Relaxed structures: BaLaFeO4

One point defect at a time was put into BaLaFeO4: La vacancy; Ba-on-La antisite; Ba interstitial. The perfect cell has 35 atoms. Its lattice was held, and the atoms relaxed.

A neutral La vacancy in BaLaFeO4 (I4mm), 35-atom cell, spin-polarized, relaxed in r2SCAN:
{"group": "I4", "cell": {"a": 8.741, "c": 13.495}, "sites": [["Ba", "2a", 0, 0, 0.6041], ["Ba", "8c", 0.0989, 0.3022, 0.0985], ["Fe", "2a", 0, 0, 0.2505], ["Fe", "8c", 0.0965, 0.2955, 0.7634], ["La", "8c", 0.1013, 0.3019, 0.3859], ["O", "2a", 0, 0, 0.1201], ["O", "2a", 0, 0, 0.3923], ["O", "4b", 0, 0.5, 0.2443], ["O", "8c", 0.0977, 0.3314, 0.9026], ["O", "8c", 0.1014, 0.7969, 0.256], ["O", "8c", 0.104, 0.7934, 0.7507], ["O", "8c", 0.1051, 0.2951, 0.5527]]}

A neutral La vacancy in BaLaFeO4 (I4mm), 35-atom cell, spin-polarized, relaxed in PBEsol:
{"group": "I4", "cell": {"a": 8.434, "c": 13.645}, "sites": [["Ba", "2a", 0, 0, 0.4023], ["Ba", "8c", 0.0995, 0.3034, 0.8983], ["Fe", "2a", 0, 0, 0.0497], ["Fe", "8c", 0.0979, 0.2966, 0.5623], ["La", "8c", 0.1065, 0.3015, 0.1859], ["O", "2a", 0, 0, 0.193], ["O", "2a", 0, 0, 0.92], ["O", "4b", 0, 0.5, 0.0477], ["O", "8c", 0.0998, 0.7964, 0.0557], ["O", "8c", 0.1013, 0.3273, 0.7029], ["O", "8c", 0.1029, 0.7956, 0.551], ["O", "8c", 0.1049, 0.2969, 0.3526]]}

A neutral Ba-on-La antisite in BaLaFeO4 (I4mm), 35-atom cell, spin-polarized, relaxed in r2SCAN:
{"group": "I4", "cell": {"a": 8.741, "c": 13.495}, "sites": [["Ba", "2a", 0, 0, 0.6011], ["Ba", "2a", 0, 0, 0.8976], ["Ba", "8c", 0.1022, 0.3068, 0.101], ["Fe", "2a", 0, 0, 0.238], ["Fe", "8c", 0.0994, 0.2993, 0.7616], ["La", "8c", 0.0947, 0.2935, 0.3852], ["O", "2a", 0, 0, 0.0946], ["O", "2a", 0, 0, 0.4021], ["O", "4b", 0, 0.5, 0.2503], ["O", "8c", 0.1009, 0.7973, 0.7544], ["O", "8c", 0.1022, 0.7969, 0.2528], ["O", "8c", 0.1029, 0.297, 0.5522], ["O", "8c", 0.1031, 0.3146, 0.905]]}

A neutral Ba-on-La antisite in BaLaFeO4 (I4mm), 35-atom cell, spin-polarized, relaxed in PBEsol (doubtful):
{"group": "I4", "cell": {"a": 8.434, "c": 13.645}, "sites": [["Ba", "2a", 0, 0, 0.3998], ["Ba", "2a", 0, 0, 0.6977], ["Ba", "8c", 0.1018, 0.3063, 0.9007], ["Fe", "2a", 0, 0, 0.0447], ["Fe", "8c", 0.1008, 0.2997, 0.5568], ["La", "8c", 0.0979, 0.2988, 0.1855], ["O", "2a", 0, 0, 0.1944], ["O", "2a", 0, 0, 0.9048], ["O", "4b", 0, 0.5, 0.0519], ["O", "8c", 0.1002, 0.7981, 0.5547], ["O", "8c", 0.1005, 0.7996, 0.0527], ["O", "8c", 0.1034, 0.315, 0.7062], ["O", "8c", 0.1041, 0.2965, 0.3529]]}

A neutral Ba interstitial in BaLaFeO4 (I4mm), 35-atom cell, spin-polarized, relaxed in r2SCAN:
36
Lattice="-7.8186 3.9093 0 -3.9093 -7.8186 0 5.864 1.9547 6.7477" pbc="T T T"
Ba -7.744 -3.992 0
Ba -3.983 -3.827 0
Ba -3.909 0 0.024
Ba -4.058 -7.241 0.191
Ba -7.67 -0.577 0.191
O 0 -1.955 1.589
Fe -1.91 -1.906 1.757
Fe -5.908 1.906 1.757
Fe -1.955 -5.864 1.933
O -1.808 -3.949 1.941
O -6.011 3.949 1.941
O -5.805 -0.058 2.027
O -2.014 0.058 2.027
O -3.884 -2.036 2.143
O -3.935 2.036 2.143
O -3.997 -5.709 2.188
O -7.731 -2.11 2.188
Fe -5.809 -2.012 2.398
Fe -2.009 2.012 2.398
O -5.864 -3.909 2.687
La -3.31 -3.894 3.703
La -4.509 3.894 3.703
La 0.148 -3.805 3.797
La -0.148 -0.104 3.797
La -3.909 0 3.877
O -1.771 -1.994 4.044
O 1.771 -1.916 4.044
O 1.955 1.955 4.121
O -5.808 -1.53 4.339
O -2.011 1.53 4.339
Ba -1.955 3.909 5.332
O -0.071 -3.778 6.045
O 0.071 -0.131 6.045
O -3.909 0 6.235
O 3.645 0.003 6.267
O 0.264 3.907 6.267

A neutral Ba interstitial in BaLaFeO4 (I4mm), 35-atom cell, spin-polarized, relaxed in PBEsol:
36
Lattice="-7.5434 3.7717 0 -3.7717 -7.5434 0 5.6575 1.8858 6.8223" pbc="T T T"
Ba -7.486 -3.835 0.009
Ba -3.829 -3.708 0.009
Ba -3.772 0 0.025
Ba -3.888 -7.026 0.196
Ba -7.428 -0.517 0.196
O 0 -1.886 1.706
Fe -1.843 -1.853 1.852
Fe -5.701 1.853 1.852
Fe -1.886 -5.658 2.036
O -1.757 -3.78 1.958
O -5.786 3.78 1.958
O -3.75 -1.936 2.137
O -5.62 -0.047 2.054
O -1.923 0.047 2.054
O -3.794 1.936 2.137
O -3.796 -5.533 2.211
O -7.519 -2.01 2.211
Fe -5.619 -1.934 2.359
Fe -1.924 1.934 2.359
O -5.658 -3.772 2.654
La -3.226 -3.725 3.749
La -4.317 3.725 3.749
La 0.127 -3.704 3.861
La -0.127 -0.067 3.861
La -3.772 0 3.915
O -1.768 -1.87 4.135
O 1.768 -1.902 4.135
O 1.886 1.886 4.177
O -5.632 -1.492 4.359
O -1.911 1.492 4.359
Ba -1.886 3.772 5.335
O -0.081 -3.673 6.106
O 0.081 -0.098 6.106
O -3.772 0 6.271
O 3.525 -0.016 6.285
O 0.246 3.787 6.285
